Crystal record: ReMoSSe3 (P3m1)

ReMoSSe3 was built from WMoSSe3 (P3m1; itself made from WSe2 by substitution) by replacing W by Re.

Method
PBE+D3(BJ): plane-wave DFT (GPAW), gave the structure
LDA: plane-wave DFT (VASP), relaxed for itself

Computing times, on virtual CPUs of a shared server
Method | k-points | One run
PBE+D3(BJ) (GPAW) | 14×14×3 | 2.7 min on 2 CPUs
LDA (VASP) | 14×14×3 | not given
r2SCAN+rVV10 (VASP) | 14×14×3 | not given
One run is the wall time to compute the 6-atom cell from scratch, at fixed geometry with those k-points, plus any analysis of its bands, orbitals and charges, which differs between methods.

A machine-learned potential finds that this structure, once disturbed, distorts and gains at least 26 meV per atom. The density of states is a broadened average over interpolated bands, and can be 20% or more from the value at the Fermi level itself. The formation energy's elemental references include the S8 molecule.

Structure
data_ReMoSSe3
_symmetry_space_group_name_H-M 'P3m1'
_symmetry_Int_Tables_number 156
_cell_length_a 3.202
_cell_length_b 3.202
_cell_length_c 12.575
_cell_angle_alpha 90
_cell_angle_beta 90
_cell_angle_gamma 120
loop_
_atom_site_label
_atom_site_fract_x
_atom_site_fract_y
_atom_site_fract_z
S1 0.3333 0.6667 0.6199
Se1 0.3333 0.6667 0.8788
Se2 0.6667 0.3333 0.3901
Se3 0.6667 0.3333 0.1156
Mo1 0.6667 0.3333 0.7419
Re1 0.3333 0.6667 0.2536

Properties
Property | Method and value
Formation energy (eV/atom) | PBE+D3(BJ) gives −0.472, LDA gives −0.516
Volume per atom (Å³) | PBE+D3(BJ) gives 18.61, LDA gives 18.42
Density of states at E_F (states/eV per atom) | PBE+D3(BJ) gives 0.50, LDA gives 0.48

It has no band gap in PBE+D3(BJ), and the states at the Fermi level are mainly Re d. Local-orbital optB88-vdW in the program CP2K disagrees on the density of states at E_F, giving 0.75 states/eV per atom.